Computed properties of HgZnSnSe3S (P1)

This crystal was built from HgZnSnS4 (I-4; itself made from HgAl2S4 by substitution) by replacing 75% of the S by Se in an ordered pattern.

The geometry is from PBEsol (GPAW, 550 eV cutoff). Single-point runs followed with the hybrid HSE06 (VASP). Values from the machine-learned potential PET-OMAD-S follow a separate relaxation.

Computing times, on virtual CPUs of a shared server
Method | k-points | One run
PBEsol (GPAW) | 6×6×6 | 3.9 min on 8 CPUs
HSE06 (VASP) | 3×3×3 | not given
PET-OMAD-S | n/a | under 1 s on 1 CPU
One run is the wall time to compute the 7-atom cell from scratch, at fixed geometry with those k-points, plus any analysis of its bands, orbitals and charges, which differs between methods.

Spin-orbit coupling is left out of the properties listed below, though the crystal holds Hg. The formation energy's elemental references include the S8 molecule.

The crystal is triclinic (P1). Its primitive cell in fractional coordinates:
a, b, c = 6.828, 6.833, 6.824 Å; α, β, γ = 130.3°, 130.04°, 72.52°
S 0.1284 0.596 0.9856
Se 0.6134 0.1457 0.0362
Se 0.4231 0.3754 0.5285
Se 0.8453 0.8901 0.4633
Zn 0.4916 0.5019 0.999
Sn 0.2482 0.7454 0.4906
Hg 0.9999 0.9954 0.9967

Zn has 1 S at 2.32 and 3 Se at 2.45 to 2.46 Å; Sn has 1 S at 2.43 and 3 Se at 2.55 to 2.56 Å; Hg has 1 S at 2.57 and 3 Se at 2.65 to 2.66 Å.

At 0 K, PET-OMAD-S finds no imaginary vibration in a supercell of 56 atoms.

Band gap (eV): PBEsol gives 0.75, HSE06 gives 1.71
Formation energy (eV/atom): PBEsol gives −0.398, PET-OMAD-S gives −0.389
Volume per atom (Å³): PBEsol gives 26.03, PET-OMAD-S gives 26.00
Bulk modulus (GPa): PET-OMAD-S gives 30
Harmonic-mean electron mass (m_e): PBEsol gives 0.108
Harmonic-mean hole mass (m_e): PBEsol gives 0.24

In PBEsol the gap is direct; the valence edge is mainly Se p.